Relaxed structures: B2AlP2As

Films of B2AlP2As with (11-20) faces were cut to different thicknesses. Each has the bulk's composition, and bare surfaces. Indices refer to the conventional cell of the ordered crystal (P3m1). The in-plane lattice was held at the bulk's, and all atoms relaxed.

The (11-20) surface of B2AlP2As (P3m1), 3.5 Å film, relaxed in PBE (VASP):
12
Lattice="8.7682 0 0 0 6.0345 0 0 0 14.7419" pbc="T T F"
P 4.676 5.071 6.082
As 8.137 1.312 6.455
P 2.148 3.162 6.75
B 3.025 4.841 7.055
Al 5.824 0.748 7.176
B 0.302 2.969 7.187
Al 5.824 3.766 7.566
B 0.302 5.986 7.555
B 3.025 1.823 7.687
P 2.148 0.145 7.992
As 8.137 4.329 8.287
P 4.676 2.054 8.66

The (11-20) surface of B2AlP2As (P3m1), 5.2 Å film, relaxed in PBE (VASP):
18
Lattice="8.7682 0 0 0 6.0345 0 0 0 16.4838" pbc="T T F"
P 4.68 4.945 6.075
As 8.372 1.063 6.398
P 2.165 3.11 6.607
Al 5.89 0.821 6.674
B 0.304 2.9 6.995
B 2.989 4.873 6.983
B 0.2 0.108 8.242
P 2.178 0.106 8.242
B 2.793 2.015 8.242
P 4.762 2.103 8.242
As 8.097 4.218 8.242
Al 5.506 4.301 8.242
B 0.304 2.9 9.489
B 2.989 4.873 9.5
Al 5.89 0.821 9.81
P 2.165 3.11 9.877
As 8.372 1.063 10.086
P 4.68 4.945 10.409

The (11-20) surface of B2AlP2As (P3m1), 7.0 Å film, relaxed in PBE (VASP):
24
Lattice="8.7682 0 0 0 6.0345 0 0 0 18.2257" pbc="T T F"
P 4.635 4.977 6.004
As 8.385 1.041 6.397
Al 5.9 0.803 6.676
P 2.202 3.084 6.676
B 0.335 2.883 7.003
B 2.968 4.885 6.992
Al 5.662 4.154 7.988
B 0.185 0.071 8.231
P 2.17 0.067 8.288
B 2.821 2.007 8.291
P 4.785 2.045 8.257
As 8.177 4.156 8.252
P 2.17 3.084 9.938
B 2.821 5.024 9.935
As 8.177 1.139 9.974
B 0.185 3.088 9.995
P 4.785 5.062 9.969
Al 5.662 1.137 10.237
B 2.968 1.867 11.233
B 0.335 5.9 11.223
P 2.202 0.066 11.55
Al 5.9 3.82 11.549
As 8.385 4.058 11.828
P 4.635 1.96 12.222
